Relaxed structures: Fe2PO5

In Fe2PO5, every Fe atom was replaced by Ru or Os. Each began in the structure of Fe2PO5, and the atoms and the lattice relaxed within its symmetry.

Fe2PO5 (I41/amd), spin-polarized, not the ground state, unstable to distortion according to a learned potential, relaxed in r2SCAN (VASP):
{"group": "I4_1/amd", "origin": 2, "cell": {"a": 5.35, "c": 12.52}, "sites": [["Fe", "8c", 0, 0, 0], ["O", "4a", 0, 0.25, 0.875], ["O", "16h", 0, 0.0121, 0.3072], ["P", "4b", 0, 0.25, 0.375]]}

Fe2PO5 (I41/amd), spin-polarized, not the ground state, unstable to distortion according to a learned potential, relaxed in PBEsol (VASP):
{"group": "I4_1/amd", "origin": 2, "cell": {"a": 5.351, "c": 12.525}, "sites": [["Fe", "8c", 0, 0, 0], ["O", "4a", 0, 0.25, 0.875], ["O", "16h", 0, 0.0104, 0.3067], ["P", "4b", 0, 0.25, 0.375]]}

Fe2PO5 (I41/amd), spin-polarized, not the ground state, unstable to distortion according to a learned potential, relaxed in rSCAN (VASP):
{"group": "I4_1/amd", "origin": 2, "cell": {"a": 5.34, "c": 12.495}, "sites": [["Fe", "8c", 0, 0, 0], ["O", "4a", 0, 0.25, 0.875], ["O", "16h", 0, 0.0119, 0.3072], ["P", "4b", 0, 0.25, 0.375]]}

Fe2PO5 (I41/amd), spin-polarized, not the ground state, unstable to distortion according to a learned potential, relaxed in SCAN+rVV10 (VASP):
{"group": "I4_1/amd", "origin": 2, "cell": {"a": 5.334, "c": 12.452}, "sites": [["Fe", "8c", 0, 0, 0], ["O", "4a", 0, 0.25, 0.875], ["O", "16h", 0, 0.0117, 0.307], ["P", "4b", 0, 0.25, 0.375]]}

Ru2PO5 (I41/amd), relaxed in PBEsol (VASP):
{"group": "I4_1/amd", "origin": 2, "cell": {"a": 5.362, "c": 12.522}, "sites": [["O", "4a", 0, 0.25, 0.875], ["O", "16h", 0, 0.0071, 0.3095], ["P", "4b", 0, 0.25, 0.375], ["Ru", "8c", 0, 0, 0]]}

Ru2PO5 (I41/amd), relaxed in SCAN+rVV10 (VASP):
{"group": "I4_1/amd", "origin": 2, "cell": {"a": 5.369, "c": 12.574}, "sites": [["O", "4a", 0, 0.25, 0.875], ["O", "16h", 0, 0.0108, 0.3096], ["P", "4b", 0, 0.25, 0.375], ["Ru", "8c", 0, 0, 0]]}

Os2PO5 (I41/amd), relaxed in rSCAN (VASP):
{"group": "I4_1/amd", "origin": 2, "cell": {"a": 5.419, "c": 12.74}, "sites": [["O", "4a", 0, 0.25, 0.875], ["O", "16h", 0, 0.0125, 0.3103], ["Os", "8c", 0, 0, 0], ["P", "4b", 0, 0.25, 0.375]]}

Os2PO5 (I41/amd), relaxed in SCAN+rVV10 (VASP):
{"group": "I4_1/amd", "origin": 2, "cell": {"a": 5.399, "c": 12.78}, "sites": [["O", "4a", 0, 0.25, 0.875], ["O", "16h", 0, 0.0109, 0.3112], ["Os", "8c", 0, 0, 0], ["P", "4b", 0, 0.25, 0.375]]}

Ru2PO5 (I41/amd), held on the lattice of Fe2PO5, relaxed in r2SCAN (VASP):
{"group": "I4_1/amd", "origin": 2, "cell": {"a": 5.35, "c": 12.52}, "sites": [["O", "4a", 0, 0.25, 0.875], ["O", "16h", 0, 0.0112, 0.3091], ["P", "4b", 0, 0.25, 0.375], ["Ru", "8c", 0, 0, 0]]}

Ru2PO5 (I41/amd), held on the lattice of Fe2PO5, relaxed in PBEsol (VASP):
{"group": "I4_1/amd", "origin": 2, "cell": {"a": 5.351, "c": 12.525}, "sites": [["O", "4b", 0, 0.25, 0.375], ["O", "16h", 0, 0.007, 0.8095], ["P", "4a", 0, 0.25, 0.875], ["Ru", "8d", 0, 0, 0.5]]}

Ru2PO5 (I41/amd), held on the lattice of Fe2PO5, relaxed in SCAN+rVV10 (VASP):
{"group": "I4_1/amd", "origin": 2, "cell": {"a": 5.334, "c": 12.453}, "sites": [["O", "4a", 0, 0.25, 0.875], ["O", "16h", 0, 0.0107, 0.3091], ["P", "4b", 0, 0.25, 0.375], ["Ru", "8c", 0, 0, 0]]}
